Relaxed structures: LiRh2In

In LiRh2In, every Li atom was replaced by Mg, Ti or Zn. Each began in the structure of LiRh2In, and the atoms and the lattice relaxed within its symmetry.

LiRh2In (Fm-3m), relaxed in PBEsol+D3(BJ)-ATM (our DFT code):
{"group": "Fm-3m", "cell": {"a": 6.088}, "sites": [["In", "4b", 0, 0, 0.5], ["Li", "4a", 0, 0, 0], ["Rh", "8c", 0.25, 0.25, 0.25]]}

LiRh2In (Fm-3m), relaxed in TM (VASP):
{"group": "Fm-3m", "cell": {"a": 6.163}, "sites": [["In", "4b", 0, 0, 0.5], ["Li", "4a", 0, 0, 0], ["Rh", "8c", 0.25, 0.25, 0.25]]}

LiRh2In (Fm-3m), relaxed in r2SCAN+SOC (our DFT code):
{"group": "Fm-3m", "cell": {"a": 6.18}, "sites": [["In", "4b", 0, 0, 0.5], ["Li", "4a", 0, 0, 0], ["Rh", "8c", 0.25, 0.25, 0.25]]}

LiRh2In (Fm-3m), relaxed in HISS (our DFT code):
{"group": "Fm-3m", "cell": {"a": 6.146}, "sites": [["In", "4b", 0, 0, 0.5], ["Li", "4a", 0, 0, 0], ["Rh", "8c", 0.25, 0.25, 0.25]]}

LiRh2In (Fm-3m), relaxed in vdW-DF-cx (SIESTA):
{"group": "Fm-3m", "cell": {"a": 6.205}, "sites": [["In", "4b", 0, 0, 0.5], ["Li", "4a", 0, 0, 0], ["Rh", "8c", 0.25, 0.25, 0.25]]}

MgRh2In (Fm-3m), relaxed in PBEsol+D3(BJ)-ATM (our DFT code):
{"group": "Fm-3m", "cell": {"a": 6.213}, "sites": [["In", "4b", 0, 0, 0.5], ["Mg", "4a", 0, 0, 0], ["Rh", "8c", 0.25, 0.25, 0.25]]}

MgRh2In (Fm-3m), relaxed in r2SCAN+SOC (our DFT code):
{"group": "Fm-3m", "cell": {"a": 6.293}, "sites": [["In", "4b", 0, 0, 0.5], ["Mg", "4a", 0, 0, 0], ["Rh", "8c", 0.25, 0.25, 0.25]]}

MgRh2In (Fm-3m), relaxed in HISS (our DFT code):
{"group": "Fm-3m", "cell": {"a": 6.259}, "sites": [["In", "4b", 0, 0, 0.5], ["Mg", "4a", 0, 0, 0], ["Rh", "8c", 0.25, 0.25, 0.25]]}

TiRh2In (Fm-3m), unstable to distortion according to a learned potential, relaxed in r2SCAN (our DFT code):
{"group": "Fm-3m", "cell": {"a": 6.285}, "sites": [["In", "4b", 0, 0, 0.5], ["Rh", "8c", 0.25, 0.25, 0.25], ["Ti", "4a", 0, 0, 0]]}

TiRh2In (Fm-3m), unstable to distortion according to a learned potential, relaxed in PBEsol+D3(BJ)-ATM (our DFT code):
{"group": "Fm-3m", "cell": {"a": 6.202}, "sites": [["In", "4b", 0, 0, 0.5], ["Rh", "8c", 0.25, 0.25, 0.25], ["Ti", "4a", 0, 0, 0]]}

TiRh2In (Fm-3m), unstable to distortion according to a learned potential, relaxed in TM (VASP):
{"group": "Fm-3m", "cell": {"a": 6.281}, "sites": [["In", "4b", 0, 0, 0.5], ["Rh", "8c", 0.25, 0.25, 0.25], ["Ti", "4a", 0, 0, 0]]}

TiRh2In (Fm-3m), unstable to distortion according to a learned potential, relaxed in r2SCAN+SOC (our DFT code):
{"group": "Fm-3m", "cell": {"a": 6.285}, "sites": [["In", "4b", 0, 0, 0.5], ["Rh", "8c", 0.25, 0.25, 0.25], ["Ti", "4a", 0, 0, 0]]}

TiRh2In (Fm-3m), unstable to distortion according to a learned potential, relaxed in HSE06 (our DFT code):
{"group": "Fm-3m", "cell": {"a": 6.265}, "sites": [["In", "4b", 0, 0, 0.5], ["Rh", "8c", 0.25, 0.25, 0.25], ["Ti", "4a", 0, 0, 0]]}

TiRh2In (Fm-3m), unstable to distortion according to a learned potential, relaxed in HISS (our DFT code):
{"group": "Fm-3m", "cell": {"a": 6.241}, "sites": [["In", "4b", 0, 0, 0.5], ["Rh", "8c", 0.25, 0.25, 0.25], ["Ti", "4a", 0, 0, 0]]}

ZnRh2In (Fm-3m), relaxed in PBEsol+D3(BJ)-ATM (our DFT code):
{"group": "Fm-3m", "cell": {"a": 6.125}, "sites": [["In", "4b", 0, 0, 0.5], ["Rh", "8c", 0.25, 0.25, 0.25], ["Zn", "4a", 0, 0, 0]]}

ZnRh2In (Fm-3m), relaxed in TM (VASP):
{"group": "Fm-3m", "cell": {"a": 6.187}, "sites": [["In", "4b", 0, 0, 0.5], ["Rh", "8c", 0.25, 0.25, 0.25], ["Zn", "4a", 0, 0, 0]]}

ZnRh2In (Fm-3m), relaxed in r2SCAN+SOC (our DFT code):
{"group": "Fm-3m", "cell": {"a": 6.201}, "sites": [["In", "4b", 0, 0, 0.5], ["Rh", "8c", 0.25, 0.25, 0.25], ["Zn", "4a", 0, 0, 0]]}

ZnRh2In (Fm-3m), relaxed in HISS (our DFT code):
{"group": "Fm-3m", "cell": {"a": 6.175}, "sites": [["In", "4b", 0, 0, 0.5], ["Rh", "8c", 0.25, 0.25, 0.25], ["Zn", "4a", 0, 0, 0]]}

ZnRh2In (Fm-3m), relaxed in vdW-DF-cx (SIESTA):
{"group": "Fm-3m", "cell": {"a": 6.21}, "sites": [["In", "4b", 0, 0, 0.5], ["Rh", "8c", 0.25, 0.25, 0.25], ["Zn", "4a", 0, 0, 0]]}

ZnRh2In (Fm-3m), held on the lattice of LiRh2In, relaxed in r2SCAN (our DFT code):
{"group": "Fm-3m", "cell": {"a": 6.18}, "sites": [["In", "4b", 0, 0, 0.5], ["Rh", "8c", 0.25, 0.25, 0.25], ["Zn", "4a", 0, 0, 0]]}

ZnRh2In (Fm-3m), held on the lattice of LiRh2In, relaxed in PBEsol (VASP):
{"group": "Fm-3m", "cell": {"a": 6.149}, "sites": [["In", "4b", 0, 0, 0.5], ["Rh", "8c", 0.25, 0.25, 0.25], ["Zn", "4a", 0, 0, 0]]}

ZnRh2In (Fm-3m), held on the lattice of LiRh2In, relaxed in PBEsol+D3(BJ)-ATM (our DFT code):
{"group": "Fm-3m", "cell": {"a": 6.088}, "sites": [["In", "4b", 0, 0, 0.5], ["Rh", "8c", 0.25, 0.25, 0.25], ["Zn", "4a", 0, 0, 0]]}

ZnRh2In (Fm-3m), held on the lattice of LiRh2In, relaxed in TM (VASP):
{"group": "Fm-3m", "cell": {"a": 6.163}, "sites": [["In", "4b", 0, 0, 0.5], ["Rh", "8c", 0.25, 0.25, 0.25], ["Zn", "4a", 0, 0, 0]]}

ZnRh2In (Fm-3m), held on the lattice of LiRh2In, relaxed in r2SCAN+SOC (our DFT code):
{"group": "Fm-3m", "cell": {"a": 6.18}, "sites": [["In", "4b", 0, 0, 0.5], ["Rh", "8c", 0.25, 0.25, 0.25], ["Zn", "4a", 0, 0, 0]]}

ZnRh2In (Fm-3m), held on the lattice of LiRh2In, relaxed in HSE06 (our DFT code):
{"group": "Fm-3m", "cell": {"a": 6.166}, "sites": [["In", "4b", 0, 0, 0.5], ["Rh", "8c", 0.25, 0.25, 0.25], ["Zn", "4a", 0, 0, 0]]}

ZnRh2In (Fm-3m), held on the lattice of LiRh2In, relaxed in HISS (our DFT code):
{"group": "Fm-3m", "cell": {"a": 6.146}, "sites": [["In", "4b", 0, 0, 0.5], ["Rh", "8c", 0.25, 0.25, 0.25], ["Zn", "4a", 0, 0, 0]]}
